Relaxed structures: Li5In4

In Li5In4, one In atom in 16 (next to 3 In and 11 Li) was replaced by Al, Cd or Pb. All runs used one cell of 36 atoms, in which the atoms and the lattice relaxed.

Li5In4 (P-3m1), relaxed in PBEsol (VASP):
{"group": "P-3m1", "cell": {"a": 4.712, "c": 8.774}, "sites": [["In", "2c", 0, 0, 0.1674], ["In", "2d", "1/3", "2/3", 0.7049], ["Li", "1b", 0, 0, 0.5], ["Li", "2d", "1/3", "2/3", 0.0468], ["Li", "2d", "1/3", "2/3", 0.3783]]}

Li5In4 (P-3m1), relaxed in r2SCAN+rVV10 (VASP):
{"group": "P-3m1", "cell": {"a": 4.736, "c": 8.832}, "sites": [["In", "2c", 0, 0, 0.1673], ["In", "2d", "1/3", "2/3", 0.7072], ["Li", "1b", 0, 0, 0.5], ["Li", "2d", "1/3", "2/3", 0.0474], ["Li", "2d", "1/3", "2/3", 0.3798]]}

Al substituting for In (next to 3 In and 11 Li) in Li5In4 (P-3m1), 1 in 16, relaxed in PBEsol (VASP):
{"group": "P3m1", "cell": {"a": 9.389, "c": 8.755}, "sites": [["Al", "1b", "1/3", "2/3", 0.7131], ["In", "1a", 0, 0, 0.2908], ["In", "1c", "2/3", "1/3", 0.1697], ["In", "1c", "2/3", "1/3", 0.834], ["In", "3d", 0.0016, 0.5008, 0.2968], ["In", "3d", 0.167, 0.334, 0.1654], ["In", "3d", 0.1707, 0.3415, 0.829], ["In", "3d", 0.3333, 0.1667, 0.7046], ["Li", "1a", 0, 0, 0.6172], ["Li", "1a", 0, 0, 0.946], ["Li", "1b", "1/3", "2/3", 0.0479], ["Li", "1b", "1/3", "2/3", 0.3859], ["Li", "1c", "2/3", "1/3", 0.5025], ["Li", "3d", 0.0001, 0.5001, 0.9553], ["Li", "3d", 0.0047, 0.5024, 0.6237], ["Li", "3d", 0.1673, 0.3345, 0.4986], ["Li", "3d", 0.3326, 0.1663, 0.0465], ["Li", "3d", 0.3331, 0.1665, 0.3779]]}

Al substituting for In (next to 3 In and 11 Li) in Li5In4 (P-3m1), 1 in 16, relaxed in r2SCAN+rVV10 (VASP):
{"group": "P3m1", "cell": {"a": 9.433, "c": 8.812}, "sites": [["Al", "1b", "1/3", "2/3", 0.7169], ["In", "1a", 0, 0, 0.2885], ["In", "1c", "2/3", "1/3", 0.1695], ["In", "1c", "2/3", "1/3", 0.8341], ["In", "3d", 0.0016, 0.5008, 0.2941], ["In", "3d", 0.1669, 0.3338, 0.1653], ["In", "3d", 0.1708, 0.3415, 0.829], ["In", "3d", 0.3334, 0.1667, 0.7071], ["Li", "1a", 0, 0, 0.6156], ["Li", "1a", 0, 0, 0.9453], ["Li", "1b", "1/3", "2/3", 0.0491], ["Li", "1b", "1/3", "2/3", 0.388], ["Li", "1c", "2/3", "1/3", 0.5026], ["Li", "3d", 0.0003, 0.5002, 0.9543], ["Li", "3d", 0.0049, 0.5024, 0.6219], ["Li", "3d", 0.167, 0.334, 0.4985], ["Li", "3d", 0.3328, 0.1664, 0.0471], ["Li", "3d", 0.3333, 0.1666, 0.3795]]}

Cd substituting for In (next to 3 In and 11 Li) in Li5In4 (P-3m1), 1 in 16, relaxed in PBEsol (VASP):
{"group": "P3m1", "cell": {"a": 9.432, "c": 8.736}, "sites": [["Cd", "1b", "1/3", "2/3", 0.7081], ["In", "1a", 0, 0, 0.2934], ["In", "1c", "2/3", "1/3", 0.1689], ["In", "1c", "2/3", "1/3", 0.8333], ["In", "3d", 0.0009, 0.5005, 0.2974], ["In", "3d", 0.1669, 0.3337, 0.1652], ["In", "3d", 0.1688, 0.3376, 0.8294], ["In", "3d", 0.3328, 0.1664, 0.7054], ["Li", "1a", 0, 0, 0.6213], ["Li", "1a", 0, 0, 0.9491], ["Li", "1b", "1/3", "2/3", 0.0445], ["Li", "1b", "1/3", "2/3", 0.3791], ["Li", "1c", "2/3", "1/3", 0.5021], ["Li", "3d", 0.005, 0.5025, 0.6242], ["Li", "3d", 0.1671, 0.3341, 0.4995], ["Li", "3d", 0.3322, 0.1661, 0.0465], ["Li", "3d", 0.3336, 0.1668, 0.3783], ["Li", "3d", 0.5002, 0.0003, 0.9541]]}

Cd substituting for In (next to 3 In and 11 Li) in Li5In4 (P-3m1), 1 in 16, relaxed in r2SCAN+rVV10 (VASP):
{"group": "P3m1", "cell": {"a": 9.48, "c": 8.789}, "sites": [["Cd", "1a", 0, 0, 0.7108], ["In", "1b", "1/3", "2/3", 0.1688], ["In", "1b", "1/3", "2/3", 0.8331], ["In", "1c", "2/3", "1/3", 0.2906], ["In", "3d", 0.1663, 0.3325, 0.2956], ["In", "3d", 0.3296, 0.1648, 0.8294], ["In", "3d", 0.3327, 0.1663, 0.1653], ["In", "3d", 0.5003, 0.0006, 0.7075], ["Li", "1a", 0, 0, 0.0452], ["Li", "1a", 0, 0, 0.3795], ["Li", "1b", "1/3", "2/3", 0.5018], ["Li", "1c", "2/3", "1/3", 0.6197], ["Li", "1c", "2/3", "1/3", 0.9483], ["Li", "3d", 0.0005, 0.5003, 0.3792], ["Li", "3d", 0.1643, 0.3285, 0.6231], ["Li", "3d", 0.167, 0.3341, 0.9539], ["Li", "3d", 0.333, 0.1665, 0.4998], ["Li", "3d", 0.5009, 0.0018, 0.0469]]}

Pb substituting for In (next to 3 In and 11 Li) in Li5In4 (P-3m1), 1 in 16, relaxed in PBEsol (VASP):
{"group": "P3m1", "cell": {"a": 9.474, "c": 8.77}, "sites": [["In", "1a", 0, 0, 0.3006], ["In", "1c", "2/3", "1/3", 0.1675], ["In", "1c", "2/3", "1/3", 0.8326], ["In", "3d", 0.0003, 0.5001, 0.294], ["In", "3d", 0.1614, 0.3228, 0.8355], ["In", "3d", 0.1662, 0.3324, 0.1686], ["In", "3d", 0.3348, 0.1674, 0.7022], ["Li", "1a", 0, 0, 0.6277], ["Li", "1a", 0, 0, 0.9667], ["Li", "1b", "1/3", "2/3", 0.0482], ["Li", "1b", "1/3", "2/3", 0.3751], ["Li", "1c", "2/3", "1/3", 0.4988], ["Li", "3d", 0.0003, 0.5001, 0.9529], ["Li", "3d", 0.1629, 0.3257, 0.4994], ["Li", "3d", 0.3349, 0.1675, 0.3757], ["Li", "3d", 0.3354, 0.1677, 0.0451], ["Li", "3d", 0.5024, 0.0049, 0.6198], ["Pb", "1b", "1/3", "2/3", 0.7037]]}

Pb substituting for In (next to 3 In and 11 Li) in Li5In4 (P-3m1), 1 in 16, relaxed in r2SCAN+rVV10 (VASP):
{"group": "P3m1", "cell": {"a": 9.515, "c": 8.832}, "sites": [["In", "1a", 0, 0, 0.297], ["In", "1c", "2/3", "1/3", 0.1671], ["In", "1c", "2/3", "1/3", 0.8323], ["In", "3d", 0.162, 0.324, 0.8358], ["In", "3d", 0.1666, 0.3331, 0.1685], ["In", "3d", 0.3344, 0.1672, 0.7048], ["In", "3d", 0.5, 0, 0.2925], ["Li", "1a", 0, 0, 0.6245], ["Li", "1a", 0, 0, 0.9643], ["Li", "1b", "1/3", "2/3", 0.0479], ["Li", "1b", "1/3", "2/3", 0.3759], ["Li", "1c", "2/3", "1/3", 0.4984], ["Li", "3d", 0.1624, 0.3247, 0.499], ["Li", "3d", 0.3347, 0.1674, 0.3777], ["Li", "3d", 0.335, 0.1675, 0.0464], ["Li", "3d", 0.5005, 0.0009, 0.9534], ["Li", "3d", 0.5028, 0.0055, 0.6183], ["Pb", "1b", "1/3", "2/3", 0.7032]]}
